Cr3MoO12 (R-3)

Cr3MoO12 was derived from W3MoO12 (R-3; itself made from WO3 by substitution) by replacing W by Cr.

Method
The geometry is from PBE (VASP, 520 eV cutoff) under symmetry constraints. Values from the machine-learned potential PET-OMAD-S follow a separate relaxation.

Computing times, on virtual CPUs of a shared server
Method | k-points | One run
PBE (VASP) | 6×6×6 | 2.8 min on 4 CPUs
PET-OMAD-S | n/a | under 1 s on 1 CPU
One run is the wall time to compute the 16-atom cell from scratch, at fixed geometry with those k-points, plus any analysis of its bands, orbitals and charges, which differs between methods.

A machine-learned potential finds that this structure, once disturbed, distorts and gains at least 213 meV per atom. The relaxed crystal lies within 0.1 Å of the higher symmetry Im-3. In a test of crystals so near a higher symmetry, about one in twenty had stopped over 1 meV per atom short of its minimum. The properties listed below are for a state with no moment on Cr.

Structure
data_Cr3MoO12
_symmetry_space_group_name_H-M 'R-3'
_symmetry_Int_Tables_number 148
_cell_length_a 10.425
_cell_length_b 10.425
_cell_length_c 6.385
_cell_angle_alpha 90
_cell_angle_beta 90
_cell_angle_gamma 120
loop_
_atom_site_label
_atom_site_fract_x
_atom_site_fract_y
_atom_site_fract_z
O1 0.1709 0.0838 0.3293
O2 0.2548 0.2449 0.0128
Mo1 0 0 0.5
Cr1 0 0.5 0.5

Stability
At 0 K, PET-OMAD-S finds it unstable, with imaginary vibration at the zone centre (down to 526i cm⁻¹).

Properties
Band gap (eV): PBE gives 0.59
Formation energy (eV/atom): PBE gives −1.423
Volume per atom (Å³): PBE gives 12.52, PET-OMAD-S gives 10.86
Bulk modulus (GPa): PET-OMAD-S gives 53

In PBE the gap is nearly direct; the valence edge is mainly O p; the conduction edge is mainly O p and Cr d.